Relaxed structures: TiMoS5

Hydrostatic pressure was applied to TiMoS5. The atoms and the lattice relaxed at each pressure.

TiMoS5 (Pmn21), at 1 GPa, relaxed in PBEsol (GPAW) (doubtful: the cell's symmetry or starting geometry may have kept it from a lower structure):
{"group": "Pmn2_1", "cell": {"a": 4.66, "b": 4.79, "c": 13.93}, "sites": [["Mo", "2a", 0, 0.9024, 0.156], ["S", "2a", 0, 0.0098, 0.3291], ["S", "2a", 0, 0.4639, 0.1727], ["S", "2a", 0, 0.5293, 0.8442], ["S", "2a", 0, 0.9614, 0.6658], ["S", "2a", 0, 0.9646, 0.9994], ["Ti", "2a", 0, 0.0758, 0.8328]]}

TiMoS5 (Pmn21), at 2 GPa, relaxed in PBEsol (GPAW):
{"group": "Pmn2_1", "cell": {"a": 4.692, "b": 4.754, "c": 12.785}, "sites": [["Mo", "2a", 0, 0.7735, 0.1679], ["S", "2a", 0, 0.1237, 0.6585], ["S", "2a", 0, 0.3147, 0.1547], ["S", "2a", 0, 0.6744, 0.8442], ["S", "2a", 0, 0.785, 0.3536], ["S", "2a", 0, 0.8868, 0.9857], ["Ti", "2a", 0, 0.1839, 0.8354]]}

TiMoS5 (Pmn21), at 3 GPa, relaxed in PBEsol (GPAW):
{"group": "Pmn2_1", "cell": {"a": 4.667, "b": 4.753, "c": 12.611}, "sites": [["Mo", "2a", 0, 0.7681, 0.1692], ["S", "2a", 0, 0.1255, 0.6562], ["S", "2a", 0, 0.3105, 0.1553], ["S", "2a", 0, 0.6762, 0.8412], ["S", "2a", 0, 0.7759, 0.3573], ["S", "2a", 0, 0.8832, 0.9851], ["Ti", "2a", 0, 0.1853, 0.8357]]}

TiMoS5 (Pmn21), at 4 GPa, relaxed in PBEsol (GPAW):
{"group": "Pmn2_1", "cell": {"a": 4.648, "b": 4.746, "c": 12.461}, "sites": [["Mo", "2a", 0, 0.7638, 0.17], ["S", "2a", 0, 0.1287, 0.6543], ["S", "2a", 0, 0.306, 0.1562], ["S", "2a", 0, 0.6781, 0.8384], ["S", "2a", 0, 0.7692, 0.3605], ["S", "2a", 0, 0.8802, 0.9846], ["Ti", "2a", 0, 0.1872, 0.8361]]}
